Relaxed structures: La3In2Ga

In La3In2Ga, every Ga atom was replaced by Al, Si or Ge. Each began in the structure of La3In2Ga, and the atoms and the lattice relaxed within its symmetry.

La3In2Ga (P-3m1), relaxed in optPBE-vdW (VASP):
{"group": "P-3m1", "cell": {"a": 5.527, "c": 6.79}, "sites": [["Ga", "1b", 0, 0, 0.5], ["In", "2d", "1/3", "2/3", 0.8438], ["La", "1a", 0, 0, 0], ["La", "2d", "1/3", "2/3", 0.3479]]}

La3In2Ga (P-3m1), relaxed in r2SCAN+SOC (our DFT code):
{"group": "P-3m1", "cell": {"a": 5.503, "c": 6.767}, "sites": [["Ga", "1b", 0, 0, 0.5], ["In", "2d", "1/3", "2/3", 0.8453], ["La", "1a", 0, 0, 0], ["La", "2d", "1/3", "2/3", 0.3496]]}

La3In2Al (P-3m1), relaxed in PBEsol (our DFT code):
{"group": "P-3m1", "cell": {"a": 5.448, "c": 6.678}, "sites": [["Al", "1b", 0, 0, 0.5], ["In", "2d", "1/3", "2/3", 0.8382], ["La", "1a", 0, 0, 0], ["La", "2d", "1/3", "2/3", 0.3419]]}

La3In2Al (P-3m1), relaxed in optPBE-vdW (VASP):
{"group": "P-3m1", "cell": {"a": 5.548, "c": 6.802}, "sites": [["Al", "1b", 0, 0, 0.5], ["In", "2d", "1/3", "2/3", 0.8391], ["La", "1a", 0, 0, 0], ["La", "2d", "1/3", "2/3", 0.3429]]}

La3In2Al (P-3m1), relaxed in r2SCAN+SOC (our DFT code):
{"group": "P-3m1", "cell": {"a": 5.532, "c": 6.783}, "sites": [["Al", "1b", 0, 0, 0.5], ["In", "2d", "1/3", "2/3", 0.8385], ["La", "1a", 0, 0, 0], ["La", "2d", "1/3", "2/3", 0.3421]]}

La3In2Al (P-3m1), relaxed in HSE06 (our DFT code):
{"group": "P-3m1", "cell": {"a": 5.519, "c": 6.783}, "sites": [["Al", "1b", 0, 0, 0.5], ["In", "2d", "1/3", "2/3", 0.8382], ["La", "1a", 0, 0, 0], ["La", "2d", "1/3", "2/3", 0.3417]]}

La3In2Si (P-3m1), relaxed in PBEsol (our DFT code):
{"group": "P-3m1", "cell": {"a": 5.355, "c": 6.653}, "sites": [["In", "2d", "1/3", "2/3", 0.8707], ["La", "1a", 0, 0, 0], ["La", "2d", "1/3", "2/3", 0.3786], ["Si", "1b", 0, 0, 0.5]]}

La3In2Si (P-3m1), relaxed in optPBE-vdW (VASP):
{"group": "P-3m1", "cell": {"a": 5.458, "c": 6.801}, "sites": [["In", "2d", "1/3", "2/3", 0.8678], ["La", "1a", 0, 0, 0], ["La", "2d", "1/3", "2/3", 0.3744], ["Si", "1b", 0, 0, 0.5]]}

La3In2Si (P-3m1), relaxed in r2SCAN+SOC (our DFT code):
{"group": "P-3m1", "cell": {"a": 5.433, "c": 6.781}, "sites": [["In", "2d", "1/3", "2/3", 0.8714], ["La", "1a", 0, 0, 0], ["La", "2d", "1/3", "2/3", 0.379], ["Si", "1b", 0, 0, 0.5]]}

La3In2Si (P-3m1), relaxed in HSE06 (our DFT code):
{"group": "P-3m1", "cell": {"a": 5.423, "c": 6.774}, "sites": [["In", "2d", "1/3", "2/3", 0.8708], ["La", "1a", 0, 0, 0], ["La", "2d", "1/3", "2/3", 0.3779], ["Si", "1b", 0, 0, 0.5]]}

La3In2Ge (P-3m1), relaxed in optPBE-vdW (VASP):
{"group": "P-3m1", "cell": {"a": 5.482, "c": 6.823}, "sites": [["Ge", "1b", 0, 0, 0.5], ["In", "2d", "1/3", "2/3", 0.8655], ["La", "1a", 0, 0, 0], ["La", "2d", "1/3", "2/3", 0.3706]]}

La3In2Ge (P-3m1), relaxed in r2SCAN+SOC (our DFT code):
{"group": "P-3m1", "cell": {"a": 5.453, "c": 6.8}, "sites": [["Ge", "1b", 0, 0, 0.5], ["In", "2d", "1/3", "2/3", 0.8697], ["La", "1a", 0, 0, 0], ["La", "2d", "1/3", "2/3", 0.3761]]}

La3In2Ge (P-3m1), relaxed in HSE06 (our DFT code):
{"group": "P-3m1", "cell": {"a": 5.447, "c": 6.802}, "sites": [["Ge", "1b", 0, 0, 0.5], ["In", "2d", "1/3", "2/3", 0.869], ["La", "1a", 0, 0, 0], ["La", "2d", "1/3", "2/3", 0.3747]]}
